Tetragonal LiAgB2O4 from first principles

LiAgB2O4 was derived from CuBS2 (I-42d) by replacing Cu by Li, then replacing 50% of the Li by Ag in an ordered pattern, then replacing S by O.

How was it computed?
Our DFT code relaxed the cell in HSE06, with our DFT code's soft PAW datasets, plane waves to 420 eV, Gaussian smearing of 0.02 eV, and energies, forces and stresses corrected to twice the k-points along each axis by r2SCAN's change. That geometry also served for RPA@r2SCAN (VASP). A copy was also relaxed with r2SCAN (our DFT code).

Computing times, on virtual CPUs of a shared AMD EPYC server
Method | k-points | One run
HSE06 (our DFT code) | 5×5×5 | 71 s on 1 CPU
r2SCAN (our DFT code) | 8×8×8 | 55 s on 1 CPU
revTPSS (VASP) | 8×8×8 | not given
DD-r2SCANH (our DFT code) | 4×4×4 | 45 s on 1 CPU
RPA@r2SCAN (VASP) | n/a | not given
HSE06+BSE (VASP) | 9×9×9 | not given
One run is the wall time to compute the 8-atom cell from scratch, at fixed geometry with those k-points, plus any analysis of its bands, orbitals and charges, which differs between methods. One run of DD-r2SCANH (our DFT code) leaves out the run for its permittivity. Semilocal runs correct the energies, forces and stresses of HSE06 (our DFT code) for a coarse k-mesh, and a single run's time leaves them out. The time of a method with +BSE in its name includes its semilocal bands and screening, but not the run whose gap it borrows. The RPA's time for a cell covers about twenty starts of its program, on the primitive cell and several k-meshes, which count as one run.

The RPA's numerical error is about 5 meV per atom in a crystal with a clear gap and 15 in one without, or at times three times that, so it doesn't resolve smaller differences.

Where are the atoms?
The crystal is tetragonal (I-4). Its primitive cell in extended XYZ format, in Å:
8
Lattice="-2.2493 2.2493 3.3486 2.2493 -2.2493 3.3486 2.2493 2.2493 -3.3486" pbc="T T T"
B 2.249 0 1.674
B 0 0 3.349
O 1.155 0.511 2.542
O 2.76 1.094 0.807
O 1.094 1.738 -0.807
O -0.511 1.155 4.155
Ag 0 2.249 1.674
Li 0 0 0

What does the calculation predict?
Method | Band gap (eV) | Formation energy (eV/atom) | Volume per atom (Å³) | Harmonic-mean electron mass (m_e)
HSE06 | 4.45 | −1.883 | 8.47 | n/a
r2SCAN | 3.19 | −1.964 | 8.51 | 0.554
RPA@r2SCAN | n/a | −2.003 | n/a | n/a

In HSE06 the gap is indirect. The hybrid DD-r2SCANH in our DFT code disagrees on the band gap, giving 5.97 eV. Excitons were added by the Bethe-Salpeter equation (HSE06+BSE, in VASP), on r2SCAN bands moved rigidly to the gap of HSE06. In tests, such excitons' binding energies lay 10 to 90% above those of published calculations. The ions are held still. In a polar crystal their screening weakens the real binding, at times severalfold if it is well under 1 eV. The equation's k-mesh and limited bands can put its refractive index 5% off, or 10% near the absorption edge. HSE06's gap is often 1 to 3 eV too narrow in a wide-gap crystal, and about 1 eV in a thin film, which puts the excitons too low by as much, and an index up to 15% too high. In HSE06+BSE, the lowest direct exciton's binding energy is 1.03 eV, the lowest bright exciton's energy is 4.18 eV and the mean refractive index at 589 nm is 1.85. The binding energy counts from the smallest direct gap, and that exciton is bright. The cohesive energies that follow leave out zero-point motion and spin-orbit coupling. Auxiliary-field quantum Monte Carlo (AFQMC, in our DFT code with VASP) gives a cohesive energy of 5.46 ± 0.07 eV/atom at the HSE06 geometry, while PBEsol gives 5.82, r2SCAN gives 5.45, Hartree-Fock gives 3.68 and the RPA on Hartree-Fock's orbitals gives 5.09.

What is known of its stability?
At 0 K, HSE06 finds no imaginary vibration at the zone centre.